Relaxed structures: PbCd2HgSe4

The Hg and Cd atoms of PbCd2HgSe4 were arranged in different patterns on the sites that they share. All patterns used one cell of 16 atoms with 6 of these sites, and the atoms and the lattice relaxed.

PbCd2HgSe4 (Fmm2), relaxed in HSE06 (VASP):
{"group": "Fmm2", "cell": {"a": 8.954, "b": 8.958, "c": 12.651}, "sites": [["Cd", "8b", 0.25, 0.25, 0.25], ["Hg", "4a", 0, 0, 0.0001], ["Pb", "4a", 0, 0, 0.4999], ["Se", "8c", 0, 0.2319, 0.8659], ["Se", "8d", 0.2322, 0, 0.1341]]}

PbCd2HgSe4 (Fmm2), relaxed in PBEsol (VASP):
{"group": "Fmm2", "cell": {"a": 8.872, "b": 8.874, "c": 12.547}, "sites": [["Cd", "8b", 0.25, 0.25, 0.25], ["Hg", "4a", 0, 0, 0.9999], ["Pb", "4a", 0, 0, 0.5], ["Se", "8c", 0, 0.2325, 0.8655], ["Se", "8d", 0.2323, 0, 0.1345]]}

PbCd2HgSe4 (Fmm2), relaxed in r2SCAN (VASP):
{"group": "Fmm2", "cell": {"a": 8.945, "b": 8.948, "c": 12.644}, "sites": [["Cd", "8b", 0.25, 0.25, 0.25], ["Hg", "4a", 0, 0, 0.9999], ["Pb", "4a", 0, 0, 0.5], ["Se", "8c", 0, 0.2323, 0.8654], ["Se", "8d", 0.2323, 0, 0.1346]]}

PbCd2HgSe4 (C2), relaxed in HSE06 (VASP):
{"group": "C2", "cell": {"a": 8.98, "b": 12.575, "c": 6.35, "beta": 134.99}, "sites": [["Cd", "2a", 0, 0.0001, 0], ["Cd", "2b", 0, 0.75, 0.5], ["Hg", "2b", 0, 0.2501, 0.5], ["Pb", "2a", 0, 0.4999, 0], ["Se", "4c", 0.23, 0.8669, 0.4622], ["Se", "4c", 0.2325, 0.1331, 0.0022]]}

PbCd2HgSe4 (C2), relaxed in PBEsol (VASP):
{"group": "C2", "cell": {"a": 8.908, "b": 12.447, "c": 6.3, "beta": 134.99}, "sites": [["Cd", "2a", 0, 0, 0], ["Cd", "2b", 0, 0.25, 0.5], ["Hg", "2b", 0, 0.75, 0.5], ["Pb", "2a", 0, 0.4999, 0], ["Se", "4c", 0.2296, 0.133, 0.9968], ["Se", "4c", 0.2327, 0.867, 0.4623]]}

PbCd2HgSe4 (C2), relaxed in r2SCAN (VASP):
{"group": "C2", "cell": {"a": 8.989, "b": 12.516, "c": 6.358, "beta": 134.97}, "sites": [["Cd", "2a", 0, 0.0001, 0], ["Cd", "2b", 0, 0.7499, 0.5], ["Hg", "2b", 0, 0.2501, 0.5], ["Pb", "2a", 0, 0.4998, 0], ["Se", "4c", 0.2289, 0.867, 0.4615], ["Se", "4c", 0.2329, 0.133, 0.0036]]}

PbCd2HgSe4 (Aem2), relaxed in PBEsol (VASP):
{"group": "Aem2", "cell": {"a": 8.906, "b": 8.92, "c": 12.437}, "sites": [["Cd", "4a", 0, 0, 0.0008], ["Cd", "4c", 0.2477, 0.25, 0.75], ["Hg", "4b", 0.5, 0, 0.4995], ["Pb", "4c", 0.2511, 0.25, 0.2502], ["Se", "4c", 0.0174, 0.25, 0.6162], ["Se", "4c", 0.4799, 0.25, 0.6174], ["Se", "8d", 0.248, 0.0189, 0.8829]]}

PbCd2HgSe4 (Aem2), relaxed in r2SCAN (VASP):
{"group": "Aem2", "cell": {"a": 8.987, "b": 9.002, "c": 12.509}, "sites": [["Cd", "4a", 0, 0, 0.0012], ["Cd", "4c", 0.2469, 0.25, 0.75], ["Hg", "4b", 0.5, 0, 0.499], ["Pb", "4c", 0.2526, 0.25, 0.2502], ["Se", "4c", 0.0163, 0.25, 0.6168], ["Se", "4c", 0.4784, 0.25, 0.6169], ["Se", "8d", 0.2474, 0.0192, 0.8829]]}

PbCd2HgSe4 (Ama2), relaxed in PBEsol (VASP):
{"group": "Ama2", "cell": {"a": 8.92, "b": 8.904, "c": 12.435}, "sites": [["Cd", "4a", 0, 0, 0.5], ["Cd", "4b", 0.25, 0.2498, 0.7501], ["Hg", "4a", 0, 0, 0.9997], ["Pb", "4b", 0.25, 0.2468, 0.2497], ["Se", "4b", 0.25, 0.0162, 0.8814], ["Se", "4b", 0.25, 0.4789, 0.8849], ["Se", "8c", 0.0191, 0.2486, 0.6171]]}

PbCd2HgSe4 (Ama2), relaxed in r2SCAN (VASP):
{"group": "Ama2", "cell": {"a": 9.004, "b": 8.982, "c": 12.513}, "sites": [["Cd", "4a", 0, 0, 0.4998], ["Cd", "4b", 0.25, 0.2499, 0.7502], ["Hg", "4a", 0, 0, 0], ["Pb", "4b", 0.25, 0.2467, 0.2495], ["Se", "4b", 0.25, 0.0162, 0.8814], ["Se", "4b", 0.25, 0.4786, 0.8849], ["Se", "8c", 0.0194, 0.2482, 0.6171]]}
